Relaxed structures: CaMg3O4

In CaMg3O4, a fraction x of the Mg atoms was replaced by Cd. Every composition used one cell of 8 atoms with 3 of these sites, and the atoms and the lattice relaxed.

CaMg3O4 (Cmmm), relaxed in HSE06 (our DFT code):
{"group": "Cmmm", "cell": {"a": 6.19, "b": 8.74, "c": 3.087}, "sites": [["Ca", "2a", 0, 0, 0], ["Mg", "2b", 0, 0.5, 0], ["Mg", "4f", 0.25, 0.25, 0.5], ["O", "4h", 0.2323, 0.5, 0.5], ["O", "4i", 0, 0.2587, 0]]}

CaMg2CdO4 (Cmmm), relaxed in HSE06 (our DFT code):
{"group": "Cmmm", "cell": {"a": 6.382, "b": 9.065, "c": 3.218}, "sites": [["Ca", "2a", 0, 0, 0], ["Cd", "2b", 0, 0.5, 0], ["Mg", "4f", 0.25, 0.25, 0.5], ["O", "4h", 0.2484, 0, 0.5], ["O", "4i", 0, 0.2491, 0]]}

CaMg2CdO4 (Cmmm), relaxed in PBEsol (VASP):
{"group": "Cmmm", "cell": {"a": 6.375, "b": 9.067, "c": 3.222}, "sites": [["Ca", "2a", 0, 0, 0], ["Cd", "2b", 0, 0.5, 0], ["Mg", "4f", 0.25, 0.25, 0.5], ["O", "4h", 0.247, 0, 0.5], ["O", "4i", 0, 0.2486, 0]]}

CaMgCd2O4 (Cmmm), relaxed in PBEsol (VASP):
{"group": "Cmmm", "cell": {"a": 6.54, "b": 9.197, "c": 3.274}, "sites": [["Ca", "2a", 0, 0, 0], ["Cd", "4f", 0.25, 0.25, 0.5], ["Mg", "2b", 0, 0.5, 0], ["O", "4h", 0.2346, 0.5, 0.5], ["O", "4i", 0, 0.2634, 0]]}

CaMgCd2O4 (Cmmm), relaxed in r2SCAN (our DFT code):
{"group": "Cmmm", "cell": {"a": 6.545, "b": 9.205, "c": 3.273}, "sites": [["Ca", "2a", 0, 0, 0], ["Cd", "4f", 0.25, 0.25, 0.5], ["Mg", "2b", 0, 0.5, 0], ["O", "4h", 0.2342, 0.5, 0.5], ["O", "4i", 0, 0.2631, 0]]}

CaCd3O4 (Cmmm), relaxed in HSE06 (our DFT code):
{"group": "Cmmm", "cell": {"a": 6.657, "b": 9.433, "c": 3.357}, "sites": [["Ca", "2a", 0, 0, 0], ["Cd", "2b", 0, 0.5, 0], ["Cd", "4f", 0.25, 0.25, 0.5], ["O", "4h", 0.2491, 0, 0.5], ["O", "4i", 0, 0.251, 0]]}

CaCd3O4 (Cmmm), relaxed in r2SCAN (our DFT code):
{"group": "Cmmm", "cell": {"a": 6.652, "b": 9.435, "c": 3.358}, "sites": [["Ca", "2a", 0, 0, 0], ["Cd", "2b", 0, 0.5, 0], ["Cd", "4f", 0.25, 0.25, 0.5], ["O", "4h", 0.2487, 0, 0.5], ["O", "4i", 0, 0.2509, 0]]}
